Relaxed structures: HfZr2CN2

Films of HfZr2CN2 with (010) faces were cut to different thicknesses. Each has the bulk's composition, and bare surfaces. Indices refer to the conventional cell of the ordered crystal (Imm2). The in-plane lattice was held at the bulk's, and all atoms relaxed.

The (010) surface of HfZr2CN2 (Imm2), 4.6 Å film, relaxed in PBE (Quantum ESPRESSO):
12
Lattice="9.8186 0 0 0 3.2653 0 0 0 15.3022" pbc="T T F"
C 1.668 1.633 6.473
N 4.912 1.633 6.531
N 8.144 1.633 6.527
Zr 0.027 0 6.553
Hf 3.264 0 6.613
Zr 6.531 0 6.588
Zr 1.622 1.633 8.714
Zr 4.937 1.633 8.749
Hf 8.174 1.633 8.689
N 0.003 0 8.771
N 3.234 0 8.775
C 6.577 0 8.829
